CsAlSe3 (Cc)

The starting structure is a calculated one from the Alexandria database (agm005832406). Relaxed with PBEsol (VASP) in place of PBEsol (our DFT code), this cell has a longest distance from Cs to its first shell of neighbours of 4.07 Å in place of 3.97 Å, so its geometry is uncertain.

Method
HSE06: hybrid DFT (our DFT code), gave the structure
r2SCAN: meta-GGA DFT (our DFT code), relaxed for itself
PBEsol+SOC: plane-wave DFT (VASP), at the HSE06 geometry

Computing times, on virtual CPUs of a shared AMD EPYC server
Method | k-points | One run
HSE06 (our DFT code) | 3×3×3 | 77 s on 2 CPUs
r2SCAN (our DFT code) | 4×4×4 | 97 s on 1 CPU
PBEsol+SOC (VASP) | 4×4×4 | not given
LAK (VASP) | 4×4×4 | not given
B3LYP (our DFT code) | 3×3×3 | 97 s on 2 CPUs
One run is the wall time to compute the 10-atom cell from scratch, at fixed geometry with those k-points, plus any analysis of its bands, orbitals and charges, which differs between methods. Semilocal runs correct the energies, forces and stresses of HSE06 (our DFT code) and B3LYP (our DFT code) for a coarse k-mesh, and a single run's time leaves them out.

Structure
The crystal is monoclinic (Cc). Its primitive cell in extended XYZ format, in Å:
10
Lattice="-7.871 -0.1446 -0.0425 3.5494 -7.0268 -0.0425 1.3581 2.2537 6.2878" pbc="T T T"
Al -1.697 -2.267 2.447
Al -0.533 -1.432 5.591
Se -2.001 -1.502 0.221
Se 0.286 -1.344 3.365
Se -1.694 -4.685 2.585
Se -2.672 -2.56 5.729
Se -0.411 -5.044 0.62
Se -3.588 -1.593 3.764
Cs -4.616 0.979 6.242
Cs 2.343 -4.751 3.098

Properties
Band gap (eV): HSE06 gives 2.84, r2SCAN gives 2.10, PBEsol+SOC gives 1.74
Formation energy (eV/atom): HSE06 gives −1.062, r2SCAN gives −1.099
Volume per atom (Å³): HSE06 gives 34.95, r2SCAN gives 33.93
Harmonic-mean electron mass (m_e): r2SCAN gives 1.472
Harmonic-mean hole mass (m_e): r2SCAN gives 1.54
Highest TO phonon at Γ (cm⁻¹): HSE06 gives 404, r2SCAN gives 405

In HSE06 the gap is indirect. The hybrid B3LYP in our DFT code disagrees on the volume per atom, giving 37.88 Å³. LDA in the program GPAW has no result, as it relaxes the parent to another structure.

Stability
At 0 K, HSE06 finds no imaginary vibration at the zone centre, though PBEsol in our DFT code finds almost no stiffness against one strain.